Relaxed structures: B3Al5As3Sb5

In B3Al5As3Sb5, every Sb atom was replaced by P or Bi. Each began in the structure of B3Al5As3Sb5, and the atoms and the lattice relaxed within its symmetry.

B3Al5As3P5 (R3m), relaxed in PBEsol:
{"group": "R3m", "cell": {"a": 3.664, "c": 73.617}, "sites": [["Al", "3a", 0, 0, 0.0027], ["Al", "3a", 0, 0, 0.1188], ["Al", "3a", 0, 0, 0.4989], ["Al", "3a", 0, 0, 0.6251], ["Al", "3a", 0, 0, 0.879], ["As", "3a", 0, 0, 0.466], ["As", "3a", 0, 0, 0.7174], ["As", "3a", 0, 0, 0.8461], ["B", "3a", 0, 0, 0.2515], ["B", "3a", 0, 0, 0.3752], ["B", "3a", 0, 0, 0.7454], ["P", "3a", 0, 0, 0.0866], ["P", "3a", 0, 0, 0.2248], ["P", "3a", 0, 0, 0.3485], ["P", "3a", 0, 0, 0.593], ["P", "3a", 0, 0, 0.9708]]}

B3Al5As3Bi5 (R3m), relaxed in PBEsol:
{"group": "R3m", "cell": {"a": 4.059, "c": 81.573}, "sites": [["Al", "3a", 0, 0, 0.005], ["Al", "3a", 0, 0, 0.1238], ["Al", "3a", 0, 0, 0.4971], ["Al", "3a", 0, 0, 0.6236], ["Al", "3a", 0, 0, 0.8703], ["As", "3a", 0, 0, 0.467], ["As", "3a", 0, 0, 0.7223], ["As", "3a", 0, 0, 0.8403], ["B", "3a", 0, 0, 0.2473], ["B", "3a", 0, 0, 0.3826], ["B", "3a", 0, 0, 0.7474], ["Bi", "3a", 0, 0, 0.0899], ["Bi", "3a", 0, 0, 0.2184], ["Bi", "3a", 0, 0, 0.3534], ["Bi", "3a", 0, 0, 0.5898], ["Bi", "3a", 0, 0, 0.9718]]}

B3Al5As3Bi5 (R3m), held on the lattice of B3Al5As3Sb5, relaxed in r2SCAN:
{"group": "R3m", "cell": {"a": 3.995, "c": 79.661}, "sites": [["Al", "3a", 0, 0, 0.1297], ["Al", "3a", 0, 0, 0.3763], ["Al", "3a", 0, 0, 0.5027], ["Al", "3a", 0, 0, 0.876], ["Al", "3a", 0, 0, 0.9951], ["As", "3a", 0, 0, 0.1597], ["As", "3a", 0, 0, 0.2778], ["As", "3a", 0, 0, 0.5329], ["B", "3a", 0, 0, 0.2524], ["B", "3a", 0, 0, 0.6177], ["B", "3a", 0, 0, 0.7525], ["Bi", "3a", 0, 0, 0.0283], ["Bi", "3a", 0, 0, 0.41], ["Bi", "3a", 0, 0, 0.6471], ["Bi", "3a", 0, 0, 0.7817], ["Bi", "3a", 0, 0, 0.9098]]}

B3Al5As3Bi5 (R3m), held on the lattice of B3Al5As3Sb5, relaxed in PBEsol:
{"group": "R3m", "cell": {"a": 3.969, "c": 79.612}, "sites": [["Al", "3a", 0, 0, 0.0049], ["Al", "3a", 0, 0, 0.1237], ["Al", "3a", 0, 0, 0.497], ["Al", "3a", 0, 0, 0.6234], ["Al", "3a", 0, 0, 0.87], ["As", "3a", 0, 0, 0.4669], ["As", "3a", 0, 0, 0.7223], ["As", "3a", 0, 0, 0.8401], ["B", "3a", 0, 0, 0.2474], ["B", "3a", 0, 0, 0.3828], ["B", "3a", 0, 0, 0.7477], ["Bi", "3a", 0, 0, 0.09], ["Bi", "3a", 0, 0, 0.2184], ["Bi", "3a", 0, 0, 0.3535], ["Bi", "3a", 0, 0, 0.5898], ["Bi", "3a", 0, 0, 0.9719]]}
